Relaxed structures: GaAl3Sb4

In GaAl3Sb4, one Ga atom in 4 was replaced by Si, In or Pb. All runs used one cell of 32 atoms, in which the atoms and the lattice relaxed.

GaAl3Sb4 (Pm), relaxed in r2SCAN:
{"group": "Pm", "cell": {"a": 7.168, "b": 4.346, "c": 7.528, "beta": 90.01}, "sites": [["Al", "1a", 0.4988, 0, 0.667], ["Al", "1a", 0, 0, 0.3328], ["Al", "1b", 0.9994, 0.5, 0.8337], ["Ga", "1b", 0.4991, 0.5, 0.1666], ["Sb", "1a", 0.1251, 0, 0.6666], ["Sb", "1a", 0.6252, 0, 0.3325], ["Sb", "1b", 0.1267, 0.5, 0.1666], ["Sb", "1b", 0.6253, 0.5, 0.8343]]}

Si substituting for Ga in GaAl3Sb4 (Pm), 1 in 4, relaxed in r2SCAN:
32
Lattice="-7.1619 0 7.5356 7.1618 0 7.5355 -7.1618 8.6943 0.0001" pbc="T T T"
Sb -2.699 2.174 1.241
Sb 0.897 0.003 2.501
Al -3.596 4.361 2.512
Sb -2.668 0.002 5.018
Sb 4.459 0.008 5.036
Al -7.171 4.336 5.034
Sb -2.668 4.345 5.018
Al 0.012 4.36 5.011
Al -7.15 8.682 5.011
Sb -6.25 2.174 6.281
Ga -3.574 2.174 6.269
Sb 0.929 2.174 6.272
Si 3.584 2.174 6.275
Ga -10.759 6.538 6.301
Sb -6.272 6.514 6.281
Ga -3.597 6.504 6.301
Al -7.166 2.174 8.779
Sb -2.66 2.174 8.771
Al 0.023 2.174 8.801
Sb -9.845 6.532 8.808
Al -7.17 6.522 8.791
Sb -2.684 6.51 8.808
Al -0.008 6.52 8.791
Al -3.593 0.024 10.038
Sb -6.265 4.344 10.036
Al -3.593 4.323 10.038
Al -3.596 8.681 10.047
Sb 0.893 4.353 10.057
Sb -6.269 8.689 10.057
Al -0.009 0.011 12.569
Sb -2.703 4.339 12.571
Sb -6.272 6.528 13.817

Si substituting for Ga in GaAl3Sb4 (Pm), 1 in 4, relaxed in PBEsol:
32
Lattice="-7.1326 0 7.5098 7.1313 0 7.5085 -7.132 8.6641 0.0007" pbc="T T T"
Sb -2.693 2.166 1.229
Sb 0.892 0.005 2.49
Al -3.581 4.346 2.502
Sb -2.656 0.004 5
Sb 4.434 0.009 5.024
Al -7.146 4.318 5.019
Sb -2.656 4.329 5
Al 0.015 4.345 4.992
Al -7.117 8.651 4.993
Ga -3.558 2.166 6.245
Sb 0.931 2.166 6.25
Sb -6.221 2.166 6.26
Si 3.569 2.166 6.251
Ga -10.716 6.519 6.281
Sb -6.246 6.489 6.259
Ga -3.584 6.477 6.281
Al -7.14 2.166 8.747
Sb -2.645 2.166 8.734
Al 0.028 2.166 8.771
Sb -9.806 6.512 8.779
Al -7.141 6.499 8.761
Sb -2.674 6.484 8.778
Al -0.009 6.497 8.76
Al -3.577 0.029 10.004
Sb -6.24 4.327 9.999
Al -3.577 4.303 10.004
Sb 0.887 4.34 10.025
Al -3.581 8.65 10.011
Sb -6.245 8.657 10.025
Al -0.015 0.014 12.527
Sb -2.699 4.323 12.533
Sb -6.247 6.507 13.769

In substituting for Ga in GaAl3Sb4 (Pm), 1 in 4, relaxed in r2SCAN:
32
Lattice="-7.1946 0 7.5555 7.1964 0 7.5573 -7.1955 8.7298 -0.0009" pbc="T T T"
Sb -2.645 2.182 1.379
Al -3.606 4.377 2.539
Sb -6.287 8.719 2.528
Al -7.161 4.382 5.029
Al -0.034 4.38 5.036
Sb -2.643 8.627 4.976
Al -7.229 8.715 5.035
Sb -2.721 4.367 5.061
Sb -9.917 8.728 5.061
Sb -6.296 2.182 6.297
Ga -3.614 2.182 6.305
Sb 0.781 2.182 6.295
In 3.594 2.182 6.297
Ga -3.603 6.54 6.298
Ga -10.798 6.555 6.297
Sb -6.274 6.559 6.299
Al -7.165 2.182 8.833
Sb -2.723 2.182 8.823
Al -0.038 2.182 8.828
Sb -9.884 6.529 8.792
Al -7.195 6.545 8.81
Al 0.001 6.549 8.811
Sb -2.689 6.566 8.792
Al -3.604 4.393 10.048
Al -10.799 8.701 10.047
Sb 0.908 0.002 10.06
Sb -6.286 4.376 10.084
Sb 0.908 4.363 10.06
Al -3.605 8.718 10.095
Sb -2.642 4.468 12.532
Al -7.16 8.713 12.586
Sb -6.273 6.536 13.856

In substituting for Ga in GaAl3Sb4 (Pm), 1 in 4, relaxed in PBEsol:
32
Lattice="-7.1642 0 7.5297 7.1664 0 7.5317 -7.1653 8.7005 -0.001" pbc="T T T"
Sb -2.634 2.175 1.372
Al -3.59 4.363 2.53
Sb -6.262 8.689 2.52
Al -7.127 4.367 5.013
Sb -2.713 4.353 5.046
Al -0.035 4.366 5.019
Sb -2.631 8.599 4.96
Sb -9.879 8.698 5.045
Al -7.2 8.684 5.018
Sb -6.267 2.175 6.276
Ga -3.597 2.175 6.282
Sb 0.78 2.175 6.274
In 3.58 2.175 6.275
Ga -10.753 6.53 6.276
Sb -6.246 6.538 6.279
Ga -3.588 6.52 6.277
Al -7.132 2.175 8.802
Sb -2.714 2.175 8.79
Al -0.039 2.175 8.798
Sb -9.843 6.507 8.76
Al -7.165 6.523 8.78
Sb -2.678 6.544 8.761
Al 0.001 6.528 8.781
Sb 0.903 0.003 10.025
Sb 0.903 4.348 10.025
Al -3.588 4.379 10.013
Al -10.753 8.672 10.012
Sb -6.261 4.361 10.051
Al -3.589 8.688 10.061
Sb -2.63 4.452 12.491
Al -7.126 8.684 12.544
Sb -6.245 6.513 13.809

Pb substituting for Ga in GaAl3Sb4 (Pm), 1 in 4, relaxed in r2SCAN:
32
Lattice="-7.2135 0 7.5898 7.2133 0 7.5896 -7.2134 8.7604 0.0001" pbc="T T T"
Sb -2.605 2.19 1.542
Sb -6.297 8.739 2.541
Al -3.62 4.415 2.574
Sb -2.607 8.552 4.926
Al -7.156 4.411 5.04
Al -0.055 4.411 5.045
Al -7.269 8.729 5.045
Sb -2.745 4.388 5.098
Sb -9.958 8.752 5.098
Sb -6.333 2.19 6.326
Ga -3.632 2.19 6.331
Sb 0.676 2.19 6.311
Pb 3.635 2.19 6.337
Ga -10.835 6.583 6.339
Sb -6.292 6.59 6.33
Ga -3.621 6.557 6.339
Sb -9.905 6.543 8.827
Al -7.212 6.568 8.846
Sb -2.691 6.598 8.827
Al 0.001 6.573 8.846
Al -7.159 2.19 8.89
Sb -2.742 2.19 8.864
Al -0.052 2.19 8.872
Sb 0.912 0.003 10.093
Sb -6.297 4.401 10.131
Al -3.617 4.419 10.065
Sb 0.912 4.377 10.093
Al -10.831 8.722 10.065
Al -3.62 8.726 10.164
Sb -2.607 4.589 12.516
Al -7.156 8.73 12.63
Sb -6.292 6.551 13.919

Pb substituting for Ga in GaAl3Sb4 (Pm), 1 in 4, relaxed in PBEsol:
32
Lattice="-7.1802 0 7.5643 7.1801 0 7.5642 -7.1802 8.7289 0.0001" pbc="T T T"
Sb -2.596 2.182 1.535
Sb -6.27 8.709 2.532
Al -3.605 4.403 2.567
Sb -2.594 8.521 4.911
Al -7.117 4.393 5.025
Al -0.056 4.397 5.026
Al -7.237 8.696 5.026
Sb -2.735 4.373 5.082
Sb -9.915 8.72 5.082
Sb -6.3 2.182 6.305
Ga -3.612 2.182 6.309
Sb 0.68 2.182 6.288
Pb 3.624 2.182 6.315
Ga -3.606 6.535 6.321
Ga -10.786 6.558 6.321
Sb -6.264 6.567 6.31
Sb -2.73 2.182 8.829
Al -0.051 2.182 8.841
Sb -9.86 6.521 8.799
Al -7.179 6.544 8.818
Al 0.001 6.549 8.818
Sb -2.68 6.572 8.799
Al -7.123 2.182 8.857
Al -3.601 4.399 10.031
Al -10.781 8.694 10.031
Sb 0.905 0.003 10.058
Sb -6.27 4.385 10.097
Sb 0.905 4.361 10.058
Al -3.605 8.69 10.131
Sb -2.594 4.572 12.475
Al -7.118 8.7 12.589
Sb -6.264 6.526 13.874
